Relaxed structures: Mg5Au6Ga

One point defect at a time was put into Mg5Au6Ga: Ga-on-Mg antisite (next to 8 Au, 2 Ga and 4 Mg); Mg vacancy (next to 8 Au and 6 Mg). The perfect cell has 24 atoms. Its lattice was held, and the atoms relaxed.

Mg5Au6Ga (C2/m), relaxed in LDA (SIESTA):
{"group": "C2/m", "cell": {"a": 7.856, "b": 13.752, "c": 4.577, "beta": 125.63}, "sites": [["Au", "4i", 0.2465, 0.5, 0.2467], ["Au", "8j", 0.2471, 0.335, 0.7467], ["Ga", "2d", 0, 0.5, 0.5], ["Mg", "2a", 0, 0, 0], ["Mg", "4g", 0, 0.3291, 0], ["Mg", "4h", 0, 0.1665, 0.5]]}

A neutral Ga-on-Mg antisite (next to 8 Au, 2 Ga and 4 Mg) in Mg5Au6Ga (C2/m), 24-atom cell, relaxed in r2SCAN (VASP):
24
Lattice="-4.6272 6.4373 0 4.6272 6.4373 0 -2.3136 -3.2186 -6.9537" pbc="T T T"
Ga -2.279 0.005 -6.877
Au 0.018 1.582 -6.936
Au -4.645 4.856 -6.936
Ga -2.349 6.432 -6.877
Au -2.307 1.565 -4.679
Mg -4.637 3.191 -4.674
Mg 0.01 3.246 -4.674
Au 2.326 4.831 -4.653
Au -2.32 4.873 -4.679
Au -2.326 8.044 -4.653
Mg 0 6.437 -4.564
Mg 0 0 -4.528
Ga -2.314 3.219 -2.548
Mg 2.314 3.219 -2.367
Au -0.039 1.678 -2.257
Au -4.588 4.759 -2.257
Au -0.045 4.762 -2.257
Mg 2.308 6.393 -2.305
Mg -2.308 6.482 -2.305
Au 0.045 8.113 -2.257
Au -2.327 4.748 -0.069
Au 2.327 8.126 -0.069
Mg 0 0 -0.01
Mg 0 6.437 -0.012

A neutral Ga-on-Mg antisite (next to 8 Au, 2 Ga and 4 Mg) in Mg5Au6Ga (C2/m), 24-atom cell, relaxed in PBEsol (VASP):
24
Lattice="-4.6101 6.4152 0 4.6101 6.4152 0 -2.3051 -3.2076 -6.9264" pbc="T T T"
Ga -2.274 0.023 -6.852
Au 0.02 1.557 -6.912
Au -4.63 4.858 -6.912
Ga -2.336 6.392 -6.852
Mg -4.625 3.18 -4.66
Mg 0.015 3.235 -4.66
Au 2.317 4.829 -4.659
Au -2.317 8.001 -4.659
Au -2.297 1.574 -4.637
Au -2.313 4.841 -4.637
Mg 0 0 -4.506
Mg 0 6.415 -4.55
Ga -2.305 3.208 -2.499
Mg 2.305 3.208 -2.375
Mg 2.303 6.364 -2.295
Mg -2.303 6.467 -2.295
Au -0.045 1.687 -2.243
Au -4.565 4.728 -2.243
Au -0.05 4.748 -2.248
Au 0.05 8.082 -2.248
Au -2.319 4.725 -0.075
Au 2.319 8.106 -0.075
Mg 0 0 -0.017
Mg 0 6.415 -0.005

A neutral Ga-on-Mg antisite (next to 8 Au, 2 Ga and 4 Mg) in Mg5Au6Ga (C2/m), 24-atom cell, relaxed in LDA (SIESTA):
24
Lattice="-4.5765 6.385 0 4.5765 6.385 0 -2.2883 -3.1925 -6.8759" pbc="T T T"
Au 0.012 1.581 -6.869
Au -4.589 4.804 -6.869
Ga -2.254 0.009 -6.815
Ga -2.323 6.376 -6.815
Au -2.283 1.575 -4.602
Mg -4.588 3.172 -4.618
Mg 0.011 3.213 -4.618
Au -2.293 4.81 -4.602
Au 2.295 4.793 -4.594
Au -2.295 7.977 -4.594
Mg 0 0 -4.506
Mg 0 6.385 -4.531
Ga -2.288 3.192 -2.444
Au -0.021 1.641 -2.253
Mg 2.288 3.192 -2.334
Au -4.556 4.744 -2.253
Au -0.024 4.751 -2.256
Mg -2.286 6.418 -2.285
Mg 2.286 6.352 -2.285
Au 0.024 8.019 -2.256
Au -2.295 4.73 -0.051
Au 2.295 8.04 -0.051
Mg 0 0 -0.006
Mg 0 6.385 -0.004

A neutral Mg vacancy (next to 8 Au and 6 Mg) in Mg5Au6Ga (C2/m), 24-atom cell, relaxed in r2SCAN (VASP):
23
Lattice="-4.6272 6.4373 0 4.6272 6.4373 0 -2.3136 -3.2186 -6.9537" pbc="T T T"
Ga -2.314 0 -6.831
Au -4.581 1.659 -6.829
Au -4.673 4.778 -6.829
Au -2.436 4.802 -4.654
Au -2.191 8.072 -4.654
Mg -0.006 0.106 -4.598
Au -2.435 1.737 -4.644
Mg 0 3.219 -4.625
Au 2.435 4.7 -4.644
Mg 0.006 6.331 -4.598
Au -4.657 4.766 -2.494
Au 0.029 8.108 -2.494
Mg 2.314 6.437 -2.384
Mg -2.34 3.283 -2.298
Mg -2.314 6.437 -2.31
Mg -2.288 9.592 -2.298
Au -0.039 1.677 -2.235
Au 0.039 4.76 -2.235
Mg -0.004 6.537 -0.063
Mg 0.004 12.775 -0.063
Au 2.266 4.83 -0.024
Au 2.362 8.045 -0.024
Ga 0 9.656 -0.018

A neutral Mg vacancy (next to 8 Au and 6 Mg) in Mg5Au6Ga (C2/m), 24-atom cell, relaxed in PBEsol (VASP):
23
Lattice="-4.6101 6.4152 0 4.6101 6.4152 0 -2.3051 -3.2076 -6.9264" pbc="T T T"
Ga -2.305 0 -6.782
Au -4.556 1.657 -6.781
Au -4.664 4.758 -6.781
Mg -0.013 0.126 -4.578
Au -2.454 1.764 -4.631
Mg 0 3.208 -4.603
Au 2.454 4.652 -4.631
Au -2.45 4.789 -4.643
Mg 0.013 6.29 -4.578
Au -2.16 8.042 -4.643
Au -4.645 4.729 -2.513
Au 0.034 8.101 -2.513
Mg 2.305 6.415 -2.388
Mg -2.326 3.282 -2.276
Mg -2.305 6.415 -2.299
Mg -2.284 9.549 -2.276
Au -0.042 1.678 -2.209
Au 0.042 4.737 -2.209
Mg -0.001 6.532 -0.076
Mg 0.001 12.714 -0.076
Au 2.243 4.813 -0.026
Au 2.367 8.017 -0.026
Ga 0 9.623 -0.023

A neutral Mg vacancy (next to 8 Au and 6 Mg) in Mg5Au6Ga (C2/m), 24-atom cell, relaxed in LDA (SIESTA):
23
Lattice="-4.5765 6.385 0 4.5765 6.385 0 -2.2883 -3.1925 -6.8759" pbc="T T T"
Ga -2.288 0 -6.781
Au -4.552 1.636 -6.771
Au -4.601 4.749 -6.771
Au -2.391 1.699 -4.59
Mg 0 3.192 -4.585
Au 2.391 4.686 -4.59
Au -2.384 4.767 -4.599
Au -2.193 8.003 -4.599
Mg -0.008 0.081 -4.545
Mg 0.008 6.304 -4.545
Au -4.598 4.737 -2.419
Au 0.022 8.033 -2.419
Mg -2.309 3.246 -2.288
Mg -2.288 6.385 -2.281
Mg 2.288 6.385 -2.345
Mg -2.268 9.524 -2.288
Au -0.026 1.644 -2.237
Au 0.026 4.741 -2.237
Au 2.264 4.785 -0.021
Mg -0.006 6.451 -0.045
Au 2.312 7.985 -0.021
Ga 0 9.577 -0.023
Mg 0.006 12.704 -0.045
